Li2VOsO6 (R3)

Li2VOsO6 was modelled from Li2NbOsO6 (R3; itself made from LiOsO3 by substitution) by replacing Nb by V.

Method
The geometry is from PBE (VASP, 520 eV cutoff) under symmetry constraints. Values from the machine-learned potential MACE-MPA-0 follow a separate relaxation.

Computing times, on virtual CPUs of a shared server
Method | k-points | One run
PBE (VASP) | 8×8×8 | 3.3 min on 2 CPUs
LAK (VASP) | 8×8×8 | 8.3 min on 2 CPUs
MACE-MPA-0 | n/a | under 1 s on 1 CPU
One run is the wall time to compute the 10-atom cell from scratch, at fixed geometry with those k-points, plus any analysis of its bands, orbitals and charges, which differs between methods.

The density of states is a broadened average over interpolated bands, and can be 20% or more from the value at the Fermi level itself.

Structure
The crystal is trigonal, R3 (No. 146, hexagonal axes), with a = 5.055 Å, c = 13.292 Å. Its sites are Li 3a (0, 0, 0.2876), 3a (0, 0, 0.7844); O 9b (0.0006, 0.6097, 0.2457), 9b (0.0570, 0.3403, 0.0806); V 3a (0, 0, 0.5036); Os 3a (0, 0, 0.0010).

Properties
Property | Method and value
Formation energy (eV/atom) | PBE gives −1.789
Volume per atom (Å³) | PBE gives 9.80, MACE-MPA-0 gives 10.00
Bulk modulus (GPa) | MACE-MPA-0 gives 127
Density of states at E_F (states/eV per atom) | PBE gives 0.56

It has no band gap in PBE, and the states at the Fermi level are mainly Os d and O p.

Stability
At 0 K, MACE-MPA-0 finds no imaginary vibration in a supercell of 80 atoms.